Relaxed structures: MgZnO2

In MgZnO2, a fraction x of the O atoms was replaced by Se. Every composition used one cell of 12 atoms with 6 of these sites, and the atoms and the lattice relaxed.

MgZnO2 (P-6m2), relaxed in PBEsol+D3(BJ) (GPAW):
{"group": "P-6m2", "cell": {"a": 3.454, "c": 4.247}, "sites": [["Mg", "1c", "1/3", "2/3", 0], ["O", "1d", "1/3", "2/3", 0.5], ["O", "1e", "2/3", "1/3", 0], ["Zn", "1f", "2/3", "1/3", 0.5]]}

MgZnO2 (P-6m2), relaxed in SCAN (VASP):
{"group": "P-6m2", "cell": {"a": 3.463, "c": 4.264}, "sites": [["Mg", "1c", "1/3", "2/3", 0], ["O", "1d", "1/3", "2/3", 0.5], ["O", "1e", "2/3", "1/3", 0], ["Zn", "1f", "2/3", "1/3", 0.5]]}

MgZnO2 (P-6m2), relaxed in PBEsol+D3 (SIESTA):
{"group": "P-6m2", "cell": {"a": 3.477, "c": 4.25}, "sites": [["Mg", "1c", "1/3", "2/3", 0], ["O", "1d", "1/3", "2/3", 0.5], ["O", "1e", "2/3", "1/3", 0], ["Zn", "1f", "2/3", "1/3", 0.5]]}

Mg3Zn3SeO5 (R32), unstable to distortion according to a learned potential, relaxed in PBEsol (VASP):
{"group": "R32", "cell": {"a": 6.326, "c": 13.559}, "sites": [["Mg", "9d", 0, 0.6104, 0], ["O", "6c", 0, 0, 0.3217], ["O", "9e", 0, 0.6892, 0.5], ["Se", "3a", 0, 0, 0], ["Zn", "3b", 0, 0, 0.5], ["Zn", "6c", 0, 0, 0.1736]]}

Mg3Zn3SeO5 (R32), unstable to distortion according to a learned potential, relaxed in PBEsol+D3 (SIESTA):
{"group": "R32", "cell": {"a": 6.297, "c": 13.571}, "sites": [["Mg", "9e", 0, 0.6112, 0.5], ["O", "6c", 0, 0, 0.1763], ["O", "9d", 0, 0.6865, 0], ["Se", "3b", 0, 0, 0.5], ["Zn", "3a", 0, 0, 0], ["Zn", "6c", 0, 0, 0.3253]]}

Mg3Zn3Se4O2 (R32), unstable to distortion according to a learned potential, relaxed in PBEsol (VASP):
{"group": "R32", "cell": {"a": 7.285, "c": 15.2}, "sites": [["Mg", "3b", 0, 0, 0.5], ["Mg", "6c", 0, 0, 0.2087], ["O", "6c", 0, 0, 0.3387], ["Se", "3a", 0, 0, 0], ["Se", "9e", 0, 0.336, 0.5], ["Zn", "9d", 0, 0.3468, 0]]}

Mg3Zn3Se4O2 (R32), unstable to distortion according to a learned potential, relaxed in PBEsol+D3(BJ) (GPAW):
{"group": "R32", "cell": {"a": 7.193, "c": 15.065}, "sites": [["Mg", "3b", 0, 0, 0.5], ["Mg", "6c", 0, 0, 0.2083], ["O", "6c", 0, 0, 0.3395], ["Se", "3a", 0, 0, 0], ["Se", "9e", 0, 0.3364, 0.5], ["Zn", "9d", 0, 0.3491, 0]]}

Mg3Zn3Se4O2 (R32), unstable to distortion according to a learned potential, relaxed in SCAN (VASP):
{"group": "R32", "cell": {"a": 7.235, "c": 15.397}, "sites": [["Mg", "3b", 0, 0, 0.5], ["Mg", "6c", 0, 0, 0.2074], ["O", "6c", 0, 0, 0.3351], ["Se", "3a", 0, 0, 0], ["Se", "9e", 0, 0.3342, 0.5], ["Zn", "9d", 0, 0.3469, 0]]}

Mg3Zn3Se4O2 (R32), unstable to distortion according to a learned potential, relaxed in PBEsol+D3 (SIESTA):
{"group": "R32", "cell": {"a": 7.181, "c": 15.538}, "sites": [["Mg", "3b", 0, 0, 0.5], ["Mg", "6c", 0, 0, 0.206], ["O", "6c", 0, 0, 0.335], ["Se", "3a", 0, 0, 0], ["Se", "9e", 0, 0.335, 0.5], ["Zn", "9d", 0, 0.358, 0]]}

Mg3Zn3Se5O (R32), unstable to distortion according to a learned potential, relaxed in PBEsol (VASP):
{"group": "R32", "cell": {"a": 7.308, "c": 16.622}, "sites": [["Mg", "3a", 0, 0, 0], ["Mg", "6c", 0, 0, 0.3805], ["O", "3b", 0, 0, 0.5], ["Se", "6c", 0, 0, 0.158], ["Se", "9d", 0, 0.3499, 0], ["Zn", "9e", 0, 0.3248, 0.5]]}

Mg3Zn3Se5O (R32), unstable to distortion according to a learned potential, relaxed in PBEsol+D3 (SIESTA):
{"group": "R32", "cell": {"a": 7.284, "c": 16.616}, "sites": [["Mg", "3a", 0, 0, 0], ["Mg", "6c", 0, 0, 0.3773], ["O", "3b", 0, 0, 0.5], ["Se", "6c", 0, 0, 0.1594], ["Se", "9d", 0, 0.3488, 0], ["Zn", "9e", 0, 0.3143, 0.5]]}

MgZnSe2 (P-6m2), relaxed in r2SCAN (VASP):
{"group": "P-6m2", "cell": {"a": 4.346, "c": 5.751}, "sites": [["Mg", "1c", "1/3", "2/3", 0], ["Se", "1d", "1/3", "2/3", 0.5], ["Se", "1e", "2/3", "1/3", 0], ["Zn", "1f", "2/3", "1/3", 0.5]]}

MgZnSe2 (P-6m2), relaxed in PBEsol+D3 (SIESTA):
{"group": "P-6m2", "cell": {"a": 4.363, "c": 5.635}, "sites": [["Mg", "1c", "1/3", "2/3", 0], ["Se", "1d", "1/3", "2/3", 0.5], ["Se", "1e", "2/3", "1/3", 0], ["Zn", "1f", "2/3", "1/3", 0.5]]}
